Relaxed structures: InSe

A uniaxial stress strained a sheet of InSe in its plane, at right angles to a shortest lattice vector. Positive strain is tensile. The atoms and the rest of the lattice relaxed, so that the only stress is the imposed one.

A sheet of InSe, -1.6% uniaxial strain in its plane, at right angles to a shortest lattice vector, relaxed in PBE (ABINIT):
4
Lattice="0 4.11 0 -3.4861 -2.055 0 0 0 18.3632" pbc="T T F"
Se -2.333 0 6.482
In -3.477 2.055 7.768
In -3.477 2.055 10.596
Se -2.333 0 11.882

A sheet of InSe, -0.8% uniaxial strain in its plane, at right angles to a shortest lattice vector, relaxed in PBE (ABINIT):
4
Lattice="0 4.1001 0 -3.5144 -2.0501 0 0 0 18.3632" pbc="T T F"
Se -2.347 0 6.488
In -3.51 2.05 7.768
In -3.51 2.05 10.596
Se -2.347 0 11.876

A sheet of InSe, +0.8% uniaxial strain in its plane, at right angles to a shortest lattice vector, relaxed in PBE (ABINIT):
4
Lattice="0 4.0822 0 -3.5711 -2.0411 0 0 0 18.3632" pbc="T T F"
Se -2.377 0 6.501
In -0.004 0 7.767
In -0.004 0 10.597
Se -2.377 0 11.864

A sheet of InSe, +1.6% uniaxial strain in its plane, at right angles to a shortest lattice vector, relaxed in PBE (ABINIT):
4
Lattice="0 4.074 0 -3.5994 -2.037 0 0 0 18.3632" pbc="T T F"
Se -2.392 0 6.507
In -0.008 0 7.767
In -0.008 0 10.597
Se -2.392 0 11.857

A sheet of InSe, +1.6% uniaxial strain in its plane, at right angles to a shortest lattice vector, other dimensions held, relaxed in PBE (ABINIT):
4
Lattice="0 4.0908 0 -3.5994 -2.0454 0 0 0 18.3632" pbc="T T F"
Se -2.393 0 6.511
In -0.006 0 7.767
In -0.006 0 10.598
Se -2.393 0 11.853
